Trigonal BiGaWO6 from first principles

This crystal was derived from BiGaTeO6 (P312) by replacing Te by W.

Method
HSE06: hybrid DFT (VASP), gave the structure
r2SCAN: meta-GGA DFT (VASP), relaxed for itself
PET-OMAD-S+D3(BJ): machine-learned potential, relaxed for itself
MS2: meta-GGA DFT (GPAW), at the HSE06 geometry

Computing times, on virtual CPUs of a shared Intel Xeon server
Method | k-points | One run
HSE06 (VASP) | 3×3×3 | not given
r2SCAN (VASP) | 6×6×5 | not given
MS2 (GPAW) | 6×6×5 | 5.8 min on 2 CPUs
SCAN+rVV10 (VASP) | 6×6×5 | not given
DD-r2SCANH (VASP) | 3×3×3 | not given
PET-OMAD-S+D3(BJ) | n/a | under 1 s on 1 CPU
One run is the wall time to compute the 9-atom cell from scratch, at fixed geometry with those k-points, plus any analysis of its bands, orbitals and charges, which differs between methods. One run of DD-r2SCANH (VASP) leaves out the run for its permittivity. Semilocal runs correct the energies, forces and stresses of HSE06 (VASP) for a coarse k-mesh, and a single run's time leaves them out.

Spin-orbit coupling is left out of the properties listed below, though the crystal holds Bi and W. The HSE06 k-mesh is coarse, which can put its gap about 0.1 eV off.

Structure
The crystal is trigonal (P312). Its primitive cell in extended XYZ format, in Å:
9
Lattice="5.1545 0 0 -2.5773 4.4639 0 0 0 4.9736" pbc="T T T"
O 1.914 0.04 1.418
O 4.163 1.637 1.418
O 1.655 2.787 1.418
O 3.499 2.787 3.555
O 3.241 0.04 3.555
O 0.991 1.637 3.555
Ga 0 2.976 2.487
W 2.577 1.488 2.487
Bi 0 0 0

Ga has 6 O at 1.98 Å; Bi has 6 O at 2.38 Å; W has 6 O at 1.92 Å.

Properties
Property | HSE06 | r2SCAN | PET-OMAD-S+D3(BJ) | MS2
Band gap (eV) | 2.67 | 1.91 | n/a | 1.69
Formation energy (eV/atom) | −1.812 | −1.984 | n/a | n/a
Volume per atom (Å³) | 12.72 | 12.76 | 12.44 | n/a
Bulk modulus (GPa) | 153 | 151 | 141 | n/a
Harmonic-mean electron mass (m_e) | n/a | 0.737 | n/a | 0.685
Harmonic-mean hole mass (m_e) | n/a | 0.56 | n/a | 0.53
Shear modulus (GPa) | 66 | 65 | 61 | n/a
Debye temperature from elasticity (K) | 406 | 406 | 391 | n/a

In HSE06 the gap is indirect.

Stability
At 0 K, PBEsol in the program VASP finds it unstable, with imaginary vibration at the zone centre (down to 36i cm⁻¹).